Relaxed structures: Zr2Pt2GaSb

Hydrostatic pressure was applied to Zr2Pt2GaSb. The atoms and the lattice relaxed at each pressure.

Zr2Pt2GaSb (I-42d), relaxed in HSE06:
{"group": "I-42d", "cell": {"a": 6.273, "c": 12.532}, "sites": [["Ga", "4a", 0, 0, 0], ["Pt", "8d", 0.2461, 0.75, 0.125], ["Sb", "4b", 0, 0, 0.5], ["Zr", "8c", 0, 0, 0.2444]]}

Zr2Pt2GaSb (I-42d), at 1 GPa, relaxed in HSE06:
{"group": "I-42d", "cell": {"a": 6.259, "c": 12.503}, "sites": [["Ga", "4a", 0, 0, 0], ["Pt", "8d", 0.2461, 0.75, 0.125], ["Sb", "4b", 0, 0, 0.5], ["Zr", "8c", 0, 0, 0.2445]]}

Zr2Pt2GaSb (I-42d), at 1 GPa, relaxed in PBEsol:
{"group": "I-42d", "cell": {"a": 6.239, "c": 12.453}, "sites": [["Ga", "4a", 0, 0, 0], ["Pt", "8d", 0.2444, 0.75, 0.125], ["Sb", "4b", 0, 0, 0.5], ["Zr", "8c", 0, 0, 0.2451]]}

Zr2Pt2GaSb (I-42d), at 1 GPa, relaxed in r2SCAN:
{"group": "I-42d", "cell": {"a": 6.279, "c": 12.536}, "sites": [["Ga", "4a", 0, 0, 0], ["Pt", "8d", 0.2443, 0.75, 0.125], ["Sb", "4b", 0, 0, 0.5], ["Zr", "8c", 0, 0, 0.2447]]}

Zr2Pt2GaSb (I-42d), at 2 GPa, relaxed in HSE06:
{"group": "I-42d", "cell": {"a": 6.246, "c": 12.476}, "sites": [["Ga", "4a", 0, 0, 0], ["Pt", "8d", 0.2462, 0.75, 0.125], ["Sb", "4b", 0, 0, 0.5], ["Zr", "8c", 0, 0, 0.2446]]}

Zr2Pt2GaSb (I-42d), at 2 GPa, relaxed in PBEsol:
{"group": "I-42d", "cell": {"a": 6.225, "c": 12.425}, "sites": [["Ga", "4a", 0, 0, 0], ["Pt", "8d", 0.2444, 0.75, 0.125], ["Sb", "4b", 0, 0, 0.5], ["Zr", "8c", 0, 0, 0.2452]]}

Zr2Pt2GaSb (I-42d), at 2 GPa, relaxed in r2SCAN:
{"group": "I-42d", "cell": {"a": 6.265, "c": 12.508}, "sites": [["Ga", "4a", 0, 0, 0], ["Pt", "8d", 0.2444, 0.75, 0.125], ["Sb", "4b", 0, 0, 0.5], ["Zr", "8c", 0, 0, 0.2447]]}

Zr2Pt2GaSb (I-42d), at 4 GPa, relaxed in HSE06:
{"group": "I-42d", "cell": {"a": 6.221, "c": 12.424}, "sites": [["Ga", "4a", 0, 0, 0], ["Pt", "8d", 0.2462, 0.75, 0.125], ["Sb", "4b", 0, 0, 0.5], ["Zr", "8c", 0, 0, 0.2447]]}

Zr2Pt2GaSb (I-42d), at 4 GPa, relaxed in PBEsol:
{"group": "I-42d", "cell": {"a": 6.2, "c": 12.373}, "sites": [["Ga", "4a", 0, 0, 0], ["Pt", "8d", 0.2444, 0.75, 0.125], ["Sb", "4b", 0, 0, 0.5], ["Zr", "8c", 0, 0, 0.2453]]}

Zr2Pt2GaSb (I-42d), at 4 GPa, relaxed in r2SCAN:
{"group": "I-42d", "cell": {"a": 6.239, "c": 12.455}, "sites": [["Ga", "4a", 0, 0, 0], ["Pt", "8d", 0.2445, 0.75, 0.125], ["Sb", "4b", 0, 0, 0.5], ["Zr", "8c", 0, 0, 0.2449]]}
